Relaxed structures: BeZnPb2As4

The Zn and Pb atoms of BeZnPb2As4 were arranged in different patterns on the sites that they share. All patterns used one cell of 16 atoms with 6 of these sites, and the atoms and the lattice relaxed.

BeZnPb2As4 (Fmm2), relaxed in r2SCAN (VASP):
{"group": "Fmm2", "cell": {"a": 8.34, "b": 8.346, "c": 11.525}, "sites": [["As", "8c", 0, 0.2364, 0.1008], ["As", "8d", 0.2363, 0, 0.8991], ["Be", "4a", 0, 0, 0.0001], ["Pb", "8b", 0.25, 0.25, 0.25], ["Zn", "4a", 0, 0, 0.5]]}

BeZnPb2As4 (Fmm2), relaxed in PBEsol (VASP):
{"group": "Fmm2", "cell": {"a": 8.302, "b": 8.307, "c": 11.469}, "sites": [["As", "8c", 0, 0.2359, 0.0993], ["As", "8d", 0.2359, 0, 0.9007], ["Be", "4a", 0, 0, 0], ["Pb", "8b", 0.25, 0.25, 0.25], ["Zn", "4a", 0, 0, 0.5]]}

BeZnPb2As4 (C2), relaxed in r2SCAN (VASP):
{"group": "C2", "cell": {"a": 8.227, "b": 11.799, "c": 5.819, "beta": 134.98}, "sites": [["As", "4c", 0.1977, 0.1197, 0.4335], ["As", "4c", 0.2353, 0.8802, 0.0378], ["Be", "2a", 0, 0.0002, 0], ["Pb", "2a", 0, 0.4999, 0], ["Pb", "2b", 0, 0.75, 0.5], ["Zn", "2b", 0, 0.2501, 0.5]]}

BeZnPb2As4 (C2), relaxed in PBEsol (VASP):
{"group": "C2", "cell": {"a": 8.178, "b": 11.773, "c": 5.785, "beta": 134.96}, "sites": [["As", "4c", 0.195, 0.1195, 0.4301], ["As", "4c", 0.2345, 0.8804, 0.0398], ["Be", "2a", 0, 0.0003, 0], ["Pb", "2a", 0, 0.4999, 0], ["Pb", "2b", 0, 0.75, 0.5], ["Zn", "2b", 0, 0.2502, 0.5]]}

BeZnPb2As4 (P1), relaxed in PBEsol (VASP):
16
Lattice="-2.9154 2.9153 -5.8196 2.9142 -2.9068 -5.8148 -5.8231 -5.8156 0.0036" pbc="T T T"
Be -5.753 -5.797 -11.541
Zn -3.011 -5.793 -8.735
Pb -2.816 0.004 -8.719
Pb -5.835 -3.023 -8.613
As -4.135 -4.422 -7.063
As -1.482 -1.538 -6.946
Be -2.968 -2.89 -5.911
Zn -5.818 -5.707 -5.81
Pb -5.848 -0.091 -5.824
As -4.28 -7.318 -4.687
As -7.22 -4.131 -4.571
As -1.698 -4.182 -4.5
As -4.273 -1.808 -4.397
Pb -2.911 0.107 -3.02
As -4.745 -4.458 -1.423
As -1.275 -1.218 -1.285

BeZnPb2As4 (Ama2), relaxed in PBEsol (VASP):
{"group": "Ama2", "cell": {"a": 8.178, "b": 8.187, "c": 11.752}, "sites": [["As", "4b", 0.25, 0.0331, 0.6416], ["As", "4b", 0.25, 0.4615, 0.6197], ["As", "8c", 0.0343, 0.2219, 0.8688], ["Be", "4b", 0.25, 0.2636, 0.7508], ["Pb", "4a", 0, 0, 0.4912], ["Pb", "4b", 0.25, 0.2343, 0.2488], ["Zn", "4a", 0, 0, 0.0104]]}
